Relaxed structures: Na2NbVS4

In Na2NbVS4, every Na atom was replaced by Li, K, Rb or Cs. Each began in the structure of Na2NbVS4, and the atoms and the lattice relaxed within its symmetry.

Na2NbVS4 (P-6m2), relaxed in LDA (SIESTA):
{"group": "P-6m2", "cell": {"a": 3.291, "c": 13.935}, "sites": [["Na", "2g", 0, 0, 0.2543], ["Nb", "1a", 0, 0, 0], ["S", "2h", "1/3", "2/3", 0.1122], ["S", "2i", "2/3", "1/3", 0.3978], ["V", "1b", 0, 0, 0.5]]}

Li2NbVS4 (P-6m2), relaxed in r2SCAN (GPAW):
{"group": "P-6m2", "cell": {"a": 3.317, "c": 12.821}, "sites": [["Li", "2g", 0, 0, 0.2543], ["Nb", "1a", 0, 0, 0], ["S", "2h", "1/3", "2/3", 0.1237], ["S", "2i", "2/3", "1/3", 0.3868], ["V", "1b", 0, 0, 0.5]]}

K2NbVS4 (P-6m2), relaxed in r2SCAN (GPAW):
{"group": "P-6m2", "cell": {"a": 3.412, "c": 15.394}, "sites": [["K", "2g", 0, 0, 0.2535], ["Nb", "1a", 0, 0, 0], ["S", "2h", "1/3", "2/3", 0.1005], ["S", "2i", "2/3", "1/3", 0.4073], ["V", "1b", 0, 0, 0.5]]}

K2NbVS4 (P-6m2), relaxed in TM (VASP):
{"group": "P-6m2", "cell": {"a": 3.378, "c": 15.43}, "sites": [["K", "2g", 0, 0, 0.2536], ["Nb", "1a", 0, 0, 0], ["S", "2h", "1/3", "2/3", 0.101], ["S", "2i", "2/3", "1/3", 0.4073], ["V", "1b", 0, 0, 0.5]]}

Rb2NbVS4 (P-6m2), relaxed in r2SCAN (GPAW):
{"group": "P-6m2", "cell": {"a": 3.441, "c": 16.018}, "sites": [["Nb", "1a", 0, 0, 0], ["Rb", "2g", 0, 0, 0.2532], ["S", "2h", "1/3", "2/3", 0.0961], ["S", "2i", "2/3", "1/3", 0.4112], ["V", "1b", 0, 0, 0.5]]}

Rb2NbVS4 (P-6m2), relaxed in TM (VASP):
{"group": "P-6m2", "cell": {"a": 3.404, "c": 16.017}, "sites": [["Nb", "1a", 0, 0, 0], ["Rb", "2g", 0, 0, 0.2534], ["S", "2h", "1/3", "2/3", 0.0968], ["S", "2i", "2/3", "1/3", 0.4109], ["V", "1b", 0, 0, 0.5]]}

Cs2NbVS4 (P-6m2), relaxed in r2SCAN (GPAW):
{"group": "P-6m2", "cell": {"a": 3.496, "c": 16.649}, "sites": [["Cs", "2g", 0, 0, 0.2531], ["Nb", "1a", 0, 0, 0], ["S", "2h", "1/3", "2/3", 0.0915], ["S", "2i", "2/3", "1/3", 0.415], ["V", "1b", 0, 0, 0.5]]}

Cs2NbVS4 (P-6m2), relaxed in TM (VASP):
{"group": "P-6m2", "cell": {"a": 3.457, "c": 16.615}, "sites": [["Cs", "2g", 0, 0, 0.2533], ["Nb", "1a", 0, 0, 0], ["S", "2h", "1/3", "2/3", 0.0923], ["S", "2i", "2/3", "1/3", 0.4146], ["V", "1b", 0, 0, 0.5]]}

Cs2NbVS4 (P-6m2), relaxed in LDA (SIESTA):
{"group": "P-6m2", "cell": {"a": 3.399, "c": 16.3}, "sites": [["Cs", "2g", 0, 0, 0.2533], ["Nb", "1a", 0, 0, 0], ["S", "2h", "1/3", "2/3", 0.0933], ["S", "2i", "2/3", "1/3", 0.4141], ["V", "1b", 0, 0, 0.5]]}
